Relaxed structures: RbCuC2

In RbCuC2, one Rb atom in 8 was replaced by K, Sr or Ba. All runs used one cell of 32 atoms, in which the atoms and the lattice relaxed.

RbCuC2 (P42/mmc), relaxed in r2SCAN+D4:
{"group": "P4_2/mmc", "cell": {"a": 4.889, "c": 8.21}, "sites": [["C", "4k", 0.1274, 0.5, 0.5], ["Cu", "2b", 0.5, 0.5, 0], ["Rb", "2e", 0, 0, 0.25]]}

K substituting for Rb in RbCuC2 (P42/mmc), 1 in 8, relaxed in r2SCAN:
{"group": "I-4m2", "cell": {"a": 9.782, "c": 16.475}, "sites": [["C", "16j", 0.0637, 0.2505, 0.6241], ["C", "16j", 0.0637, 0.2451, 0.1216], ["Cu", "16j", 0.2472, 0.25, 0.8775], ["K", "2a", 0, 0, 0], ["Rb", "2b", 0, 0, 0.5], ["Rb", "2c", 0, 0.5, 0.25], ["Rb", "2d", 0, 0.5, 0.75], ["Rb", "4e", 0, 0, 0.2499], ["Rb", "4f", 0, 0.5, 0]]}

K substituting for Rb in RbCuC2 (P42/mmc), 1 in 8, relaxed in PBEsol:
{"group": "I-4m2", "cell": {"a": 9.765, "c": 16.261}, "sites": [["C", "16j", 0.0641, 0.2504, 0.6241], ["C", "16j", 0.0642, 0.2455, 0.1217], ["Cu", "16j", 0.2474, 0.25, 0.8775], ["K", "2a", 0, 0, 0], ["Rb", "2b", 0, 0, 0.5], ["Rb", "2c", 0, 0.5, 0.25], ["Rb", "2d", 0, 0.5, 0.75], ["Rb", "4e", 0, 0, 0.2498], ["Rb", "4f", 0, 0.5, 0.5001]]}

K substituting for Rb in RbCuC2 (P42/mmc), 1 in 8, relaxed in r2SCAN+D4:
{"group": "I-4m2", "cell": {"a": 9.774, "c": 16.225}, "sites": [["C", "16j", 0.0637, 0.2505, 0.624], ["C", "16j", 0.0637, 0.2449, 0.1214], ["Cu", "16j", 0.247, 0.25, 0.8776], ["K", "2a", 0, 0, 0], ["Rb", "2b", 0, 0, 0.5], ["Rb", "2c", 0, 0.5, 0.25], ["Rb", "2d", 0, 0.5, 0.75], ["Rb", "4e", 0, 0, 0.25], ["Rb", "4f", 0, 0.5, 0.0002]]}

Sr substituting for Rb in RbCuC2 (P42/mmc), 1 in 8, relaxed in r2SCAN:
{"group": "I-4m2", "cell": {"a": 9.751, "c": 16.105}, "sites": [["C", "16j", 0.064, 0.2561, 0.6188], ["C", "16j", 0.0642, 0.2248, 0.1121], ["Cu", "16j", 0.2333, 0.2501, 0.8862], ["Rb", "2b", 0, 0, 0.5], ["Rb", "2c", 0, 0.5, 0.25], ["Rb", "2d", 0, 0.5, 0.75], ["Rb", "4e", 0, 0, 0.2573], ["Rb", "4f", 0, 0.5, 0.0045], ["Sr", "2a", 0, 0, 0]]}

Sr substituting for Rb in RbCuC2 (P42/mmc), 1 in 8, relaxed in PBEsol:
{"group": "I-4m2", "cell": {"a": 9.734, "c": 15.826}, "sites": [["C", "16j", 0.0644, 0.2558, 0.6174], ["C", "16j", 0.0646, 0.2247, 0.1107], ["Cu", "16j", 0.2332, 0.2501, 0.8886], ["Rb", "2b", 0, 0, 0.5], ["Rb", "2c", 0, 0.5, 0.25], ["Rb", "2d", 0, 0.5, 0.75], ["Rb", "4e", 0, 0, 0.257], ["Rb", "4f", 0, 0.5, 0.0041], ["Sr", "2a", 0, 0, 0]]}

Sr substituting for Rb in RbCuC2 (P42/mmc), 1 in 8, relaxed in r2SCAN+D4:
{"group": "I-4m2", "cell": {"a": 9.743, "c": 15.88}, "sites": [["C", "16j", 0.064, 0.2563, 0.6184], ["C", "16j", 0.0642, 0.2251, 0.1124], ["Cu", "16j", 0.2333, 0.2501, 0.8864], ["Rb", "2b", 0, 0, 0.5], ["Rb", "2c", 0, 0.5, 0.25], ["Rb", "2d", 0, 0.5, 0.75], ["Rb", "4e", 0, 0, 0.2579], ["Rb", "4f", 0, 0.5, 0.0052], ["Sr", "2a", 0, 0, 0]]}

Ba substituting for Rb in RbCuC2 (P42/mmc), 1 in 8, relaxed in r2SCAN:
{"group": "I-4m2", "cell": {"a": 9.762, "c": 16.356}, "sites": [["Ba", "2a", 0, 0, 0], ["C", "16j", 0.0639, 0.2547, 0.6207], ["C", "16j", 0.0641, 0.235, 0.1186], ["Cu", "16j", 0.2394, 0.25, 0.8812], ["Rb", "2b", 0, 0, 0.5], ["Rb", "2c", 0, 0.5, 0.25], ["Rb", "2d", 0, 0.5, 0.75], ["Rb", "4e", 0, 0, 0.2575], ["Rb", "4f", 0, 0.5, 0.0028]]}

Ba substituting for Rb in RbCuC2 (P42/mmc), 1 in 8, relaxed in PBEsol:
{"group": "I-4m2", "cell": {"a": 9.745, "c": 16.08}, "sites": [["Ba", "2a", 0, 0, 0], ["C", "16j", 0.0644, 0.2546, 0.6198], ["C", "16j", 0.0646, 0.2342, 0.1174], ["Cu", "16j", 0.2389, 0.25, 0.8828], ["Rb", "2b", 0, 0, 0.5], ["Rb", "2c", 0, 0.5, 0.25], ["Rb", "2d", 0, 0.5, 0.75], ["Rb", "4e", 0, 0, 0.2575], ["Rb", "4f", 0, 0.5, 0.0025]]}

Ba substituting for Rb in RbCuC2 (P42/mmc), 1 in 8, relaxed in r2SCAN+D4:
{"group": "I-4m2", "cell": {"a": 9.753, "c": 16.134}, "sites": [["Ba", "2a", 0, 0, 0], ["C", "16j", 0.0639, 0.2549, 0.6203], ["C", "16j", 0.0641, 0.2353, 0.119], ["Cu", "16j", 0.2395, 0.25, 0.8813], ["Rb", "2b", 0, 0, 0.5], ["Rb", "2c", 0, 0.5, 0.25], ["Rb", "2d", 0, 0.5, 0.75], ["Rb", "4e", 0, 0, 0.258], ["Rb", "4f", 0, 0.5, 0.0033]]}
